Relaxed structures: ZrTi2C3

In ZrTi2C3, one C atom in 15 (next to 2 Ti and 4 Zr) was replaced by B, N or Si. All runs used one cell of 30 atoms, in which the atoms and the lattice relaxed.

ZrTi2C3 (I4/mmm), relaxed in r2SCAN+SOC:
{"group": "I4/mmm", "cell": {"a": 3.174, "c": 13.366}, "sites": [["C", "2b", 0, 0, 0.5], ["C", "4e", 0, 0, 0.1722], ["Ti", "4e", 0, 0, 0.3293], ["Zr", "2a", 0, 0, 0]]}

ZrTi2C3 (I4/mmm), relaxed in HSE06:
{"group": "I4/mmm", "cell": {"a": 3.159, "c": 13.292}, "sites": [["C", "2b", 0, 0, 0.5], ["C", "4e", 0, 0, 0.1724], ["Ti", "4e", 0, 0, 0.3294], ["Zr", "2a", 0, 0, 0]]}

B substituting for C (next to 2 Ti and 4 Zr) in ZrTi2C3 (I4/mmm), 1 in 15, relaxed in r2SCAN:
{"group": "I4/m", "cell": {"a": 7.117, "c": 13.39}, "sites": [["B", "2a", 0, 0, 0], ["C", "4e", 0, 0, 0.328], ["C", "8h", 0.0992, 0.3003, 0.5], ["C", "16i", 0.1002, 0.3006, 0.1725], ["Ti", "4e", 0, 0, 0.173], ["Ti", "16i", 0.1009, 0.3006, 0.3291], ["Zr", "2b", 0, 0, 0.5], ["Zr", "8h", 0.1021, 0.3049, 0]]}

B substituting for C (next to 2 Ti and 4 Zr) in ZrTi2C3 (I4/mmm), 1 in 15, relaxed in PBEsol:
{"group": "I4/m", "cell": {"a": 7.055, "c": 13.28}, "sites": [["B", "2a", 0, 0, 0], ["C", "4e", 0, 0, 0.3282], ["C", "8h", 0.0993, 0.3003, 0.5], ["C", "16i", 0.1001, 0.3005, 0.1723], ["Ti", "4e", 0, 0, 0.1729], ["Ti", "16i", 0.1009, 0.3006, 0.3296], ["Zr", "2b", 0, 0, 0.5], ["Zr", "8h", 0.1021, 0.305, 0]]}

B substituting for C (next to 2 Ti and 4 Zr) in ZrTi2C3 (I4/mmm), 1 in 15, relaxed in r2SCAN+SOC:
{"group": "I4/m", "cell": {"a": 7.117, "c": 13.391}, "sites": [["B", "2a", 0, 0, 0], ["C", "4e", 0, 0, 0.328], ["C", "8h", 0.0992, 0.3003, 0.5], ["C", "16i", 0.1002, 0.3006, 0.1725], ["Ti", "4e", 0, 0, 0.1729], ["Ti", "16i", 0.1008, 0.3006, 0.3291], ["Zr", "2b", 0, 0, 0.5], ["Zr", "8h", 0.1021, 0.3049, 0]]}

B substituting for C (next to 2 Ti and 4 Zr) in ZrTi2C3 (I4/mmm), 1 in 15, relaxed in HSE06:
{"group": "I4/m", "cell": {"a": 7.084, "c": 13.313}, "sites": [["B", "2a", 0, 0, 0], ["C", "4e", 0, 0, 0.3278], ["C", "8h", 0.0991, 0.3004, 0.5], ["C", "16i", 0.1003, 0.3007, 0.1727], ["Ti", "4e", 0, 0, 0.173], ["Ti", "16i", 0.1008, 0.3006, 0.3291], ["Zr", "2b", 0, 0, 0.5], ["Zr", "8h", 0.1022, 0.3051, 0]]}

N substituting for C (next to 2 Ti and 4 Zr) in ZrTi2C3 (I4/mmm), 1 in 15, relaxed in r2SCAN:
{"group": "I4/m", "cell": {"a": 7.08, "c": 13.371}, "sites": [["C", "4e", 0, 0, 0.3278], ["C", "8h", 0.1002, 0.3006, 0.5], ["C", "16i", 0.0994, 0.299, 0.172], ["N", "2a", 0, 0, 0], ["Ti", "4e", 0, 0, 0.1731], ["Ti", "16i", 0.1003, 0.3006, 0.3297], ["Zr", "2b", 0, 0, 0.5], ["Zr", "8h", 0.0995, 0.2981, 0]]}

N substituting for C (next to 2 Ti and 4 Zr) in ZrTi2C3 (I4/mmm), 1 in 15, relaxed in PBEsol:
{"group": "I4/m", "cell": {"a": 7.021, "c": 13.258}, "sites": [["C", "4e", 0, 0, 0.328], ["C", "8h", 0.1001, 0.3005, 0.5], ["C", "16i", 0.0995, 0.2992, 0.1718], ["N", "2a", 0, 0, 0], ["Ti", "4e", 0, 0, 0.172], ["Ti", "16i", 0.1001, 0.3004, 0.3302], ["Zr", "2b", 0, 0, 0.5], ["Zr", "8h", 0.0994, 0.2979, 0]]}

N substituting for C (next to 2 Ti and 4 Zr) in ZrTi2C3 (I4/mmm), 1 in 15, relaxed in r2SCAN+SOC:
{"group": "I4/m", "cell": {"a": 7.079, "c": 13.371}, "sites": [["C", "4e", 0, 0, 0.1722], ["C", "8h", 0.1002, 0.3006, 0], ["C", "16i", 0.0994, 0.299, 0.328], ["N", "2b", 0, 0, 0.5], ["Ti", "4e", 0, 0, 0.3269], ["Ti", "16i", 0.1003, 0.3006, 0.1703], ["Zr", "2a", 0, 0, 0], ["Zr", "8h", 0.0995, 0.2981, 0.5]]}

N substituting for C (next to 2 Ti and 4 Zr) in ZrTi2C3 (I4/mmm), 1 in 15, relaxed in HSE06:
{"group": "I4/m", "cell": {"a": 7.045, "c": 13.298}, "sites": [["C", "4e", 0, 0, 0.3277], ["C", "8h", 0.1002, 0.3006, 0.5], ["C", "16i", 0.0994, 0.299, 0.1721], ["N", "2a", 0, 0, 0], ["Ti", "4e", 0, 0, 0.1731], ["Ti", "16i", 0.1004, 0.3007, 0.3298], ["Zr", "2b", 0, 0, 0.5], ["Zr", "8h", 0.0995, 0.2981, 0]]}

Si substituting for C (next to 2 Ti and 4 Zr) in ZrTi2C3 (I4/mmm), 1 in 15, relaxed in r2SCAN:
{"group": "I4/m", "cell": {"a": 7.202, "c": 13.473}, "sites": [["C", "4e", 0, 0, 0.1706], ["C", "8h", 0.1022, 0.2983, 0], ["C", "16i", 0.1006, 0.3016, 0.3267], ["Si", "2b", 0, 0, 0.5], ["Ti", "4e", 0, 0, 0.32], ["Ti", "16i", 0.1023, 0.3015, 0.1718], ["Zr", "2a", 0, 0, 0], ["Zr", "8h", 0.1068, 0.3178, 0.5]]}

Si substituting for C (next to 2 Ti and 4 Zr) in ZrTi2C3 (I4/mmm), 1 in 15, relaxed in PBEsol:
{"group": "I4/m", "cell": {"a": 7.137, "c": 13.36}, "sites": [["C", "4e", 0, 0, 0.3298], ["C", "8h", 0.1028, 0.2985, 0.5], ["C", "16i", 0.1003, 0.3013, 0.1729], ["Si", "2a", 0, 0, 0], ["Ti", "4e", 0, 0, 0.18], ["Ti", "16i", 0.1026, 0.3016, 0.3289], ["Zr", "2b", 0, 0, 0.5], ["Zr", "8h", 0.1068, 0.3181, 0]]}

Si substituting for C (next to 2 Ti and 4 Zr) in ZrTi2C3 (I4/mmm), 1 in 15, relaxed in r2SCAN+SOC:
{"group": "I4/m", "cell": {"a": 7.202, "c": 13.473}, "sites": [["C", "4e", 0, 0, 0.3294], ["C", "8h", 0.1022, 0.2983, 0.5], ["C", "16i", 0.1006, 0.3017, 0.1733], ["Si", "2a", 0, 0, 0], ["Ti", "4e", 0, 0, 0.18], ["Ti", "16i", 0.1023, 0.3015, 0.3282], ["Zr", "2b", 0, 0, 0.5], ["Zr", "8h", 0.1068, 0.3178, 0]]}

Si substituting for C (next to 2 Ti and 4 Zr) in ZrTi2C3 (I4/mmm), 1 in 15, relaxed in HSE06:
{"group": "I4/m", "cell": {"a": 7.168, "c": 13.396}, "sites": [["C", "4e", 0, 0, 0.3292], ["C", "8h", 0.1023, 0.2984, 0.5], ["C", "16i", 0.1006, 0.3017, 0.1735], ["Si", "2a", 0, 0, 0], ["Ti", "4e", 0, 0, 0.1802], ["Ti", "16i", 0.1023, 0.3015, 0.3282], ["Zr", "2b", 0, 0, 0.5], ["Zr", "8h", 0.1068, 0.3179, 0]]}
